Relaxed structures: V2MoSi

In V2MoSi, every V atom was replaced by Ti, Ta or W. Each began in the structure of V2MoSi, and the atoms and the lattice relaxed within its symmetry.

V2MoSi (Ama2), relaxed in optB88-vdW (VASP):
{"group": "Ama2", "cell": {"a": 4.74, "b": 6.757, "c": 6.764}, "sites": [["Mo", "4b", 0.25, 0.1255, 0.3725], ["Si", "4b", 0.25, 0.2418, 0.7491], ["V", "4a", 0, 0, 0.0001], ["V", "4b", 0.25, 0.3728, 0.1224]]}

V2MoSi (Ama2), relaxed in SG4 (VASP):
{"group": "Ama2", "cell": {"a": 4.7, "b": 6.696, "c": 6.704}, "sites": [["Mo", "4b", 0.25, 0.1253, 0.3726], ["Si", "4b", 0.25, 0.2428, 0.7489], ["V", "4a", 0, 0, 0.0001], ["V", "4b", 0.25, 0.373, 0.1225]]}

V2MoSi (Ama2), relaxed in HSE06 (our DFT code):
{"group": "Ama2", "cell": {"a": 4.7, "b": 6.695, "c": 6.701}, "sites": [["Mo", "4b", 0.25, 0.1255, 0.3723], ["Si", "4b", 0.25, 0.2416, 0.7492], ["V", "4a", 0, 0, 0.9996], ["V", "4b", 0.25, 0.3731, 0.1232]]}

V2MoSi (Ama2), relaxed in HSEsol (our DFT code):
{"group": "Ama2", "cell": {"a": 4.67, "b": 6.649, "c": 6.656}, "sites": [["Mo", "4b", 0.25, 0.1255, 0.3722], ["Si", "4b", 0.25, 0.2413, 0.7492], ["V", "4a", 0, 0, 0.9997], ["V", "4b", 0.25, 0.373, 0.1231]]}

V2MoSi (Ama2), relaxed in LDA (SIESTA):
{"group": "Ama2", "cell": {"a": 4.67, "b": 6.649, "c": 6.657}, "sites": [["Mo", "4b", 0.25, 0.1253, 0.3726], ["Si", "4b", 0.25, 0.2425, 0.7489], ["V", "4a", 0, 0, 0.9999], ["V", "4b", 0.25, 0.373, 0.1228]]}

Ti2MoSi (Ama2), relaxed in PBEsol (our DFT code):
{"group": "Ama2", "cell": {"a": 4.871, "b": 6.917, "c": 6.959}, "sites": [["Mo", "4b", 0.25, 0.1284, 0.3744], ["Si", "4b", 0.25, 0.2531, 0.7495], ["Ti", "4a", 0, 0, 0.0025], ["Ti", "4b", 0.25, 0.3695, 0.1178]]}

Ti2MoSi (Ama2), relaxed in r2SCAN+SOC (our DFT code):
{"group": "Ama2", "cell": {"a": 4.915, "b": 6.96, "c": 7.005}, "sites": [["Mo", "4b", 0.25, 0.1295, 0.3744], ["Si", "4b", 0.25, 0.2532, 0.7497], ["Ti", "4a", 0, 0, 0.003], ["Ti", "4b", 0.25, 0.3693, 0.1171]]}

Ti2MoSi (Ama2), relaxed in HSE06 (our DFT code):
{"group": "Ama2", "cell": {"a": 4.907, "b": 6.916, "c": 7.01}, "sites": [["Mo", "4b", 0.25, 0.1321, 0.376], ["Si", "4b", 0.25, 0.2552, 0.7499], ["Ti", "4a", 0, 0, 0.0027], ["Ti", "4b", 0.25, 0.3673, 0.1156]]}

Ti2MoSi (Ama2), relaxed in HSEsol (our DFT code):
{"group": "Ama2", "cell": {"a": 4.869, "b": 6.865, "c": 6.963}, "sites": [["Mo", "4b", 0.25, 0.1318, 0.3761], ["Si", "4b", 0.25, 0.255, 0.7498], ["Ti", "4a", 0, 0, 0.0024], ["Ti", "4b", 0.25, 0.3675, 0.1158]]}

Ta2MoSi (Ama2), relaxed in PBEsol (our DFT code):
{"group": "Ama2", "cell": {"a": 5.022, "b": 7.057, "c": 7.046}, "sites": [["Mo", "4b", 0.25, 0.1248, 0.3726], ["Si", "4b", 0.25, 0.2479, 0.7487], ["Ta", "4a", 0, 0, 0.0002], ["Ta", "4b", 0.25, 0.3741, 0.1226]]}

Ta2MoSi (Ama2), relaxed in r2SCAN+SOC (our DFT code):
{"group": "Ama2", "cell": {"a": 5.05, "b": 7.092, "c": 7.077}, "sites": [["Mo", "4b", 0.25, 0.1252, 0.3727], ["Si", "4b", 0.25, 0.2468, 0.7488], ["Ta", "4a", 0, 0, 0.0002], ["Ta", "4b", 0.25, 0.374, 0.1225]]}

Ta2MoSi (Ama2), relaxed in HSE06 (our DFT code):
{"group": "Ama2", "cell": {"a": 5.043, "b": 7.09, "c": 7.066}, "sites": [["Mo", "4b", 0.25, 0.1257, 0.3724], ["Si", "4b", 0.25, 0.2461, 0.7487], ["Ta", "4a", 0, 0, 0.0004], ["Ta", "4b", 0.25, 0.3738, 0.1227]]}

Ta2MoSi (Ama2), relaxed in HSEsol (our DFT code):
{"group": "Ama2", "cell": {"a": 5.008, "b": 7.047, "c": 7.025}, "sites": [["Mo", "4b", 0.25, 0.1256, 0.3725], ["Si", "4b", 0.25, 0.2465, 0.7487], ["Ta", "4a", 0, 0, 0.0004], ["Ta", "4b", 0.25, 0.3739, 0.1226]]}

W2MoSi (Ama2), relaxed in PBEsol (our DFT code):
{"group": "Ama2", "cell": {"a": 4.908, "b": 6.895, "c": 6.896}, "sites": [["Mo", "4b", 0.25, 0.1254, 0.3741], ["Si", "4b", 0.25, 0.2519, 0.7485], ["W", "4a", 0, 0, 0.9976], ["W", "4b", 0.25, 0.3755, 0.1241]]}

W2MoSi (Ama2), relaxed in optB88-vdW (VASP):
{"group": "Ama2", "cell": {"a": 4.964, "b": 6.967, "c": 6.968}, "sites": [["Mo", "4b", 0.25, 0.1254, 0.3742], ["Si", "4b", 0.25, 0.2522, 0.7485], ["W", "4a", 0, 0, 0.9974], ["W", "4b", 0.25, 0.3756, 0.1242]]}

W2MoSi (Ama2), relaxed in SG4 (VASP):
{"group": "Ama2", "cell": {"a": 4.916, "b": 6.902, "c": 6.903}, "sites": [["Mo", "4b", 0.25, 0.1254, 0.3741], ["Si", "4b", 0.25, 0.2519, 0.7485], ["W", "4a", 0, 0, 0.9975], ["W", "4b", 0.25, 0.3756, 0.1241]]}

W2MoSi (Ama2), relaxed in r2SCAN+SOC (our DFT code):
{"group": "Ama2", "cell": {"a": 4.927, "b": 6.919, "c": 6.92}, "sites": [["Mo", "4b", 0.25, 0.1254, 0.3742], ["Si", "4b", 0.25, 0.2519, 0.7485], ["W", "4a", 0, 0, 0.9972], ["W", "4b", 0.25, 0.3757, 0.1243]]}

W2MoSi (Ama2), relaxed in HSE06 (our DFT code):
{"group": "Ama2", "cell": {"a": 4.912, "b": 6.898, "c": 6.897}, "sites": [["Mo", "4b", 0.25, 0.1255, 0.3742], ["Si", "4b", 0.25, 0.2523, 0.7485], ["W", "4a", 0, 0, 0.9973], ["W", "4b", 0.25, 0.3758, 0.1241]]}

W2MoSi (Ama2), relaxed in HSEsol (our DFT code):
{"group": "Ama2", "cell": {"a": 4.885, "b": 6.861, "c": 6.86}, "sites": [["Mo", "4b", 0.25, 0.1255, 0.3742], ["Si", "4b", 0.25, 0.2522, 0.7485], ["W", "4a", 0, 0, 0.9974], ["W", "4b", 0.25, 0.3757, 0.1241]]}

W2MoSi (Ama2), relaxed in LDA (SIESTA):
{"group": "Ama2", "cell": {"a": 4.883, "b": 6.863, "c": 6.865}, "sites": [["Mo", "4b", 0.25, 0.1255, 0.374], ["Si", "4b", 0.25, 0.2517, 0.7486], ["W", "4a", 0, 0, 0.9976], ["W", "4b", 0.25, 0.3756, 0.1241]]}

W2MoSi (Ama2), held on the lattice of V2MoSi, relaxed in r2SCAN (our DFT code):
{"group": "Ama2", "cell": {"a": 4.725, "b": 6.72, "c": 6.727}, "sites": [["Mo", "4b", 0.25, 0.1253, 0.3738], ["Si", "4b", 0.25, 0.2514, 0.7485], ["W", "4a", 0, 0, 0.9979], ["W", "4b", 0.25, 0.3754, 0.1239]]}

W2MoSi (Ama2), held on the lattice of V2MoSi, relaxed in PBEsol (our DFT code):
{"group": "Ama2", "cell": {"a": 4.695, "b": 6.687, "c": 6.694}, "sites": [["Mo", "4b", 0.25, 0.1253, 0.3738], ["Si", "4b", 0.25, 0.2516, 0.7486], ["W", "4a", 0, 0, 0.998], ["W", "4b", 0.25, 0.3754, 0.1238]]}

W2MoSi (Ama2), held on the lattice of V2MoSi, relaxed in r2SCAN+SOC (our DFT code):
{"group": "Ama2", "cell": {"a": 4.724, "b": 6.72, "c": 6.728}, "sites": [["Mo", "4b", 0.25, 0.1253, 0.3739], ["Si", "4b", 0.25, 0.2515, 0.7485], ["W", "4a", 0, 0, 0.9978], ["W", "4b", 0.25, 0.3754, 0.124]]}

W2MoSi (Ama2), held on the lattice of V2MoSi, relaxed in HSE06 (our DFT code):
{"group": "Ama2", "cell": {"a": 4.7, "b": 6.695, "c": 6.7}, "sites": [["Mo", "4b", 0.25, 0.1254, 0.3739], ["Si", "4b", 0.25, 0.252, 0.7486], ["W", "4a", 0, 0, 0.9977], ["W", "4b", 0.25, 0.3755, 0.124]]}

W2MoSi (Ama2), held on the lattice of V2MoSi, relaxed in HSEsol (our DFT code):
{"group": "Ama2", "cell": {"a": 4.67, "b": 6.649, "c": 6.656}, "sites": [["Mo", "4b", 0.25, 0.1254, 0.3739], ["Si", "4b", 0.25, 0.2519, 0.7486], ["W", "4a", 0, 0, 0.9978], ["W", "4b", 0.25, 0.3755, 0.1239]]}
